Relaxed structures: Y2Pt4Ge3Si

One point defect at a time was put into Y2Pt4Ge3Si: Si-on-Pt antisite (site 2 of 3); Ge interstitial; H interstitial. The perfect cell has 30 atoms. Its lattice was held, and the atoms relaxed.

Y2Pt4Ge3Si (P-4m2), relaxed in r2SCAN:
{"group": "P-4m2", "cell": {"a": 4.258, "c": 9.987}, "sites": [["Ge", "1c", 0.5, 0.5, 0.5], ["Ge", "2g", 0, 0.5, 0.1353], ["Pt", "1a", 0, 0, 0], ["Pt", "1b", 0.5, 0.5, 0], ["Pt", "2g", 0, 0.5, 0.3795], ["Si", "1d", 0, 0, 0.5], ["Y", "2g", 0, 0.5, 0.7463]]}

Y2Pt4Ge3Si (P-4m2), relaxed in PBEsol:
{"group": "P-4m2", "cell": {"a": 4.225, "c": 9.982}, "sites": [["Ge", "1c", 0.5, 0.5, 0.5], ["Ge", "2g", 0, 0.5, 0.1365], ["Pt", "1a", 0, 0, 0], ["Pt", "1b", 0.5, 0.5, 0], ["Pt", "2g", 0, 0.5, 0.379], ["Si", "1d", 0, 0, 0.5], ["Y", "2g", 0, 0.5, 0.7463]]}

A neutral Si-on-Pt antisite (site 2 of 3) in Y2Pt4Ge3Si (P-4m2), 30-atom cell, relaxed in r2SCAN:
30
Lattice="4.2582 4.2582 0 -8.5164 4.2582 0 0 0 9.9868" pbc="T T T"
Pt -2.181 2.105 0.005
Pt -2.231 6.43 0.021
Ge -1.992 4.269 1.303
Ge -6.233 4.256 1.373
Ge 2.302 4.285 1.387
Y -4.223 6.406 2.47
Y 0.046 6.357 2.471
Y 0.021 2.141 2.609
Pt -6.363 4.247 3.802
Pt 2.142 4.248 3.81
Pt -2.163 4.279 3.757
Ge -2.184 2.15 4.967
Si -4.252 4.261 5.026
Si -0.023 4.293 4.953
Ge -6.331 6.374 4.989
Ge -2.16 6.379 5.011
Si -4.238 8.465 4.993
Pt 0.005 2.13 6.063
Pt -0.028 6.379 6.219
Pt -4.265 6.38 6.291
Y 2.098 4.241 7.403
Y -6.419 4.23 7.473
Y -2.203 4.288 7.493
Ge -0.252 2.144 8.436
Ge -0.067 6.285 8.675
Ge -4.443 6.424 8.769
Pt 0.202 0.253 9.979
Si 1.827 2.157 9.973
Pt 0.225 4.041 9.973
Pt -4.131 4.178 9.951

A neutral Si-on-Pt antisite (site 2 of 3) in Y2Pt4Ge3Si (P-4m2), 30-atom cell, relaxed in PBEsol:
30
Lattice="4.2246 4.2246 0 -8.4493 4.2246 0 0 0 9.9821" pbc="T T T"
Pt -2.156 2.092 0.013
Pt -2.189 6.369 0.008
Ge -1.989 4.237 1.32
Ge -6.192 4.213 1.375
Ge 2.272 4.246 1.389
Y 0.044 6.309 2.474
Y -4.192 6.355 2.462
Y 0.027 2.12 2.597
Pt -6.314 4.212 3.788
Pt -2.147 4.246 3.753
Pt 2.126 4.214 3.796
Si -0.022 4.259 4.948
Ge -2.157 2.13 4.964
Si -4.221 4.23 5.026
Ge -6.272 6.322 4.983
Ge -2.141 6.332 5.014
Si -4.206 8.398 4.99
Pt 0.014 2.113 6.067
Pt -0.021 6.33 6.221
Pt -4.23 6.332 6.302
Y 2.084 4.202 7.408
Y -6.367 4.205 7.477
Y -2.181 4.254 7.485
Ge -0.25 2.128 8.426
Ge -0.053 6.237 8.656
Ge -4.397 6.38 8.761
Pt 0.178 0.233 9.974
Si 1.814 2.138 9.966
Pt 0.193 4.029 9.97
Pt -4.11 4.153 9.95

A neutral Ge interstitial in Y2Pt4Ge3Si (P-4m2), 30-atom cell, relaxed in r2SCAN:
31
Lattice="4.2582 4.2582 0 -8.5164 4.2582 0 0 0 9.9868" pbc="T T T"
Pt 0.175 0.243 0.116
Pt -2.221 2.123 0.1
Pt -4.396 4.418 0.098
Pt 0.034 4.353 0.122
Ge -6.333 6.133 0.542
Ge -2.167 4.233 1.362
Ge 2.205 4.267 1.404
Ge -6.383 3.87 1.573
Y -0.018 2.142 2.637
Y 0.051 6.315 2.571
Y -4.267 6.345 2.684
Pt -2.14 4.24 3.766
Pt 2.167 4.267 3.843
Pt -6.399 4.217 3.942
Ge 2.118 2.132 5.003
Ge -2.093 2.173 4.991
Si -4.218 4.22 5.015
Si -0.01 4.267 4.962
Ge -2.162 6.282 5.012
Si 4.244 4.264 5.084
Pt 0.016 2.206 6.209
Pt -4.292 6.335 6.224
Pt 0.016 6.344 6.18
Y -6.326 3.894 7.263
Y 2.151 4.629 7.387
Y -2.189 4.307 7.52
Pt 2.06 2.08 8.163
Ge -4.251 2.221 8.676
Ge -0.274 2.342 8.683
Ge -4.111 6.604 8.702
Pt -2.086 6.279 9.98

A neutral Ge interstitial in Y2Pt4Ge3Si (P-4m2), 30-atom cell, relaxed in PBEsol:
31
Lattice="4.2246 4.2246 0 -8.4493 4.2246 0 0 0 9.9821" pbc="T T T"
Pt -2.016 2.108 0.018
Pt -1.657 5.939 0.048
Pt 0.004 0.063 0.094
Pt -4.521 4.424 0.079
Ge -6.596 6.068 0.815
Ge -6.451 3.633 1.438
Ge -2.329 4.076 1.368
Ge 2.173 4.347 1.486
Y -4.319 6.266 2.639
Y 0.008 6.28 2.565
Y -0.122 2.181 2.734
Pt -6.404 4.187 3.819
Pt -2.178 4.318 3.767
Pt 2.094 4.271 3.887
Ge -2.191 2.236 4.949
Si -4.274 4.302 5.003
Si -0.078 4.319 4.974
Ge -6.33 6.327 4.969
Si 4.202 4.209 5.06
Ge -2.247 6.333 5.074
Pt -0.031 2.191 6.085
Pt -4.3 2.205 6.171
Pt -4.335 6.347 6.355
Y 2.008 4.604 7.229
Y -6.345 4.117 7.354
Y -2.044 4.248 7.447
Ge -0.082 2.01 8.493
Ge -4.043 2.321 8.621
Pt -6.063 6.597 8.585
Ge -3.681 6.392 8.787
Pt 0.33 4.045 9.836

A neutral H interstitial in Y2Pt4Ge3Si (P-4m2), 30-atom cell, relaxed in r2SCAN:
31
Lattice="4.2582 4.2582 0 -8.5164 4.2582 0 0 0 9.9868" pbc="T T T"
Pt -0.129 0.132 0.031
Pt 0.105 4.168 0.04
Pt -4.315 4.302 0.032
Pt -6.362 6.339 0.011
Ge -6.482 4.038 1.262
Ge 2.116 4.445 1.404
Ge -2.098 4.233 1.453
H 2.136 2.158 1.717
Y -4.288 6.381 2.512
Y 0.034 2.137 2.562
Y -0.017 6.391 2.605
Pt -6.388 4.229 3.731
Pt 2.15 4.28 3.836
Pt -2.142 4.278 3.871
Ge -2.118 2.138 5.037
Si -4.301 4.289 5.011
Si 0.018 4.258 5.016
Ge -6.359 6.359 4.975
Ge -2.167 6.422 5.03
Si -4.228 8.498 5.015
Pt -4.275 2.148 6.175
Pt 0.034 2.121 6.191
Pt -4.274 6.386 6.268
Y -2.127 4.265 7.403
Y 2.147 4.232 7.495
Y -6.384 4.308 7.565
Ge -0.034 2.146 8.617
Ge 0.016 6.357 8.596
Ge -4.174 6.482 8.721
Pt -2.23 2.293 9.964
Pt -1.994 6.163 9.958

A neutral H interstitial in Y2Pt4Ge3Si (P-4m2), 30-atom cell, relaxed in PBEsol:
31
Lattice="4.2246 4.2246 0 -8.4493 4.2246 0 0 0 9.9821" pbc="T T T"
Pt -0.125 0.127 0.028
Pt 0.098 4.145 0.037
Pt -4.274 4.261 0.029
Pt -6.317 6.3 0.019
Ge -6.429 4.016 1.271
Ge 2.099 4.398 1.415
Ge -2.085 4.198 1.455
H 2.115 2.128 1.742
Y -4.243 6.328 2.511
Y 0.019 2.123 2.563
Y -0.015 6.34 2.59
Pt -6.338 4.2 3.718
Pt 2.133 4.243 3.828
Pt -2.126 4.245 3.859
Ge -2.102 2.121 5.035
Si 0.016 4.227 5.013
Si -4.266 4.255 5.007
Ge -6.307 6.308 4.97
Ge -2.152 6.374 5.028
Si -4.194 8.431 5.012
Pt -4.243 2.132 6.181
Pt 0.037 2.104 6.192
Pt -4.242 6.338 6.276
Y -2.11 4.23 7.408
Y 2.127 4.207 7.488
Y -6.332 4.269 7.558
Ge -0.03 2.132 8.602
Ge 0.018 6.311 8.586
Ge -4.145 6.43 8.711
Pt -2.198 2.26 9.956
Pt -1.986 6.125 9.951
